Eu5Zn5In (P-6m2)

The starting structure is that of Ba5Ga5Sn (P-6m2), with Ba replaced by Eu, Ga replaced by Zn, and Sn replaced by In.

Method
VASP relaxed the atoms and the lattice in PBE+U, with PBE PAW potentials (Zn, In_d, Eu), a 520 eV cutoff, Gaussian smearing of 0.1 eV, U = 6 eV on Eu f and 6×6×3 k-points along the computed cell's own vectors. The spins are collinear and spin–orbit coupling is left out, so no moment has an orbital part. An atom's moment is the part within a sphere round it, so the atoms' moments needn't add up to the cell's. In a test, a search of spin orders like the one below ended with antiparallel spins for three in four known antiferromagnets, and with parallel ones for seven in eight ferromagnets.

Computing times, on virtual CPUs of a shared server
Method | k-points | Work | Runs | Total CPU time
PBE+U (VASP) | 6×6×3 | 1 cell of 11 atoms, relaxed | 8 | 51 h
A total includes any relaxation, mostly from another method's geometry, and further runs for band edges, spin states, other properties or references, whose cells and meshes can differ.

The PBE+U formation energy is against the pure elements, each relaxed by the same method, and has no fitted corrections. In a test on known compounds, such values lay typically 0.05 eV per atom from measured enthalpies, and over 0.18 in one case of ten. It doesn't show whether the crystal is stable against other compounds.

Structure
The crystal is hexagonal (P-6m2). Its 11-atom cell in JSON:
{"lattice_angstrom": [[5.7732, 0.0, 0.0], [-2.8866, 4.9997, 0.0], [0.0, 0.0, 10.4608]], "species": ["Zn", "Zn", "Zn", "Zn", "Zn", "In", "Eu", "Eu", "Eu", "Eu", "Eu"], "fractional": [[0.5128, 0.4872, 0.5], [0.9744, 0.4872, 0.5], [0.5128, 0.0256, 0.5], [0.3333, 0.6667, 0.6878], [0.3333, 0.6667, 0.3122], [0.0, 0.0, 0.0], [0.0, 0.0, 0.669], [0.6667, 0.3333, 0.8087], [0.6667, 0.3333, 0.1913], [0.3333, 0.6667, 0.0], [0.0, 0.0, 0.331]]}

Spin moments in μB, in the same order of atoms:
PBE+U: 0.02 0.02 0.02 0.01 0.01 0.00 6.78 6.78 6.78 6.76 6.78

Results
Net spin moment of the 11-atom cell: PBE+U gives 36.50 μB
Formation energy: PBE+U gives −0.274 eV/atom
Volume: PBE+U gives 27.45 Å³ per atom

In PBE+U the state given has parallel spins, and no gap or one of under 0.1 eV. Its spins started with sizes of 7 μB on Eu. The crystal was first relaxed from a start with parallel spins, and two other patterns of signs were then tried at that geometry. The first state is the one given. The nearest other had antiparallel spins that cancel, and lay 6 meV per atom of Eu above it. So small a difference leaves the true order open. The relaxation kept the symmetry of the atoms and their starting spins. Any distortions of under 0.02 Å were then averaged out.